Relaxed structures: Sr2CuTeO6

The amount of N in Sr2CuTeO6 was varied, by putting it in place of one O atom (5-fold site) in cells of 50, 20 and 10 atoms. In each cell the atoms and the lattice relaxed.

N substituting for O (5-fold site) in Sr2CuTeO6 (I4/m), 3.33% N, spin-polarized, relaxed in PBEsol (VASP):
{"group": "I4", "cell": {"a": 12.149, "c": 8.482}, "sites": [["Cu", "2a", 0, 0, 0.0229], ["Cu", "8c", 0.0998, 0.3005, 0.5007], ["N", "2a", 0, 0, 0.2622], ["O", "2a", 0, 0, 0.723], ["O", "8c", 0.02, 0.1612, 0.4977], ["O", "8c", 0.0401, 0.6174, 0.5003], ["O", "8c", 0.06, 0.6825, 0.9995], ["O", "8c", 0.0826, 0.1402, 0.9964], ["O", "8c", 0.0992, 0.3002, 0.2284], ["O", "8c", 0.1001, 0.3001, 0.7723], ["O", "8c", 0.218, 0.7596, 0.502], ["Sr", "4b", 0, 0.5, 0.2508], ["Sr", "8c", 0.0984, 0.8011, 0.7497], ["Sr", "8c", 0.1023, 0.7982, 0.2508], ["Te", "2a", 0, 0, 0.4956], ["Te", "8c", 0.0998, 0.3, 0.0008]]}

N substituting for O (5-fold site) in Sr2CuTeO6 (I4/m), 8.33% N, spin-polarized, relaxed in PBEsol (VASP):
20
Lattice="0 -5.4145 0 -5.4145 0 0 0 0 -8.5431" pbc="T T T"
O -1.659 -4.358 -8.513
O -4.358 -3.755 -8.513
O -1.057 -1.659 -8.513
O -3.755 -1.057 -8.513
O -2.707 -2.707 -6.614
Sr 0 -2.707 -6.412
Sr -2.707 0 -6.412
O 0 0 -6.167
O -3.762 -4.313 -4.264
O -1.102 -3.762 -4.264
Cu -2.707 -2.707 -4.334
O -4.313 -1.653 -4.264
O -1.653 -1.102 -4.264
Te 0 0 -4.241
N 0 0 -2.266
Sr 0 -2.707 -2.154
Sr -2.707 0 -2.154
O -2.707 -2.707 -1.923
Cu 0 0 -0.182
Te -2.707 -2.707 -0.006

N substituting for O (5-fold site) in Sr2CuTeO6 (I4/m), 16.7% N, spin-polarized, relaxed in PBEsol (VASP):
10
Lattice="0 5.7053 0 5.8054 0 -0.0376 2.9281 2.8526 -3.8504" pbc="T T T"
O 7.217 4.317 -3.599
O 7.217 7.074 -3.599
Sr 5.835 2.843 -1.964
O 3.316 2.843 -1.945
Sr 2.891 5.695 -1.937
N 5.468 5.695 -1.906
O 1.558 1.474 -0.256
O 1.558 4.211 -0.256
Cu 5.819 5.695 -0.099
Te 2.93 2.843 -0.043
